Relaxed structures: IrPt2CuAl2

In IrPt2CuAl2, every Pt atom was replaced by Co, Ni or Ag. Each began in the structure of IrPt2CuAl2, and the atoms and the lattice relaxed within its symmetry.

IrPt2CuAl2 (P-4m2), unstable to distortion according to a learned potential, relaxed in revPBE (SIESTA):
{"group": "P-4m2", "cell": {"a": 4.425, "c": 5.356}, "sites": [["Al", "2g", 0, 0.5, 0.2471], ["Cu", "1d", 0, 0, 0.5], ["Ir", "1a", 0, 0, 0], ["Pt", "2g", 0, 0.5, 0.7271]]}

IrCo2CuAl2 (P-4m2), spin-polarized, not the ground state, unstable to distortion according to a learned potential, relaxed in PBEsol (VASP):
{"group": "P-4m2", "cell": {"a": 4.146, "c": 5.197}, "sites": [["Al", "2g", 0, 0.5, 0.2679], ["Co", "2g", 0, 0.5, 0.7572], ["Cu", "1d", 0, 0, 0.5], ["Ir", "1a", 0, 0, 0]]}

IrCo2CuAl2 (P-4m2), spin-polarized, not the ground state, unstable to distortion according to a learned potential, relaxed in revPBE (SIESTA) (doubtful):
{"group": "P-4m2", "cell": {"a": 4.237, "c": 5.306}, "sites": [["Al", "2g", 0, 0.5, 0.2569], ["Co", "2g", 0, 0.5, 0.7492], ["Cu", "1d", 0, 0, 0.5], ["Ir", "1a", 0, 0, 0]]}

IrNi2CuAl2 (P-4m2), unstable to distortion according to a learned potential, relaxed in revPBE (SIESTA):
{"group": "P-4m2", "cell": {"a": 4.222, "c": 5.263}, "sites": [["Al", "2g", 0, 0.5, 0.2556], ["Cu", "1d", 0, 0, 0.5], ["Ir", "1a", 0, 0, 0], ["Ni", "2g", 0, 0.5, 0.7431]]}

IrAg2CuAl2 (P-4m2), unstable to distortion according to a learned potential, relaxed in revPBE (SIESTA):
{"group": "P-4m2", "cell": {"a": 4.484, "c": 5.552}, "sites": [["Ag", "2g", 0, 0.5, 0.7108], ["Al", "2g", 0, 0.5, 0.2118], ["Cu", "1d", 0, 0, 0.5], ["Ir", "1a", 0, 0, 0]]}

IrNi2CuAl2 (P-4m2), held on the lattice of IrPt2CuAl2, relaxed in PBEsol (VASP):
{"group": "P-4m2", "cell": {"a": 4.337, "c": 5.304}, "sites": [["Al", "2g", 0, 0.5, 0.2509], ["Cu", "1d", 0, 0, 0.5], ["Ir", "1a", 0, 0, 0], ["Ni", "2g", 0, 0.5, 0.7474]]}

IrNi2CuAl2 (P-4m2), held on the lattice of IrPt2CuAl2, relaxed in revPBE (SIESTA):
{"group": "P-4m2", "cell": {"a": 4.425, "c": 5.357}, "sites": [["Al", "2g", 0, 0.5, 0.2449], ["Cu", "1d", 0, 0, 0.5], ["Ir", "1a", 0, 0, 0], ["Ni", "2g", 0, 0.5, 0.7445]]}
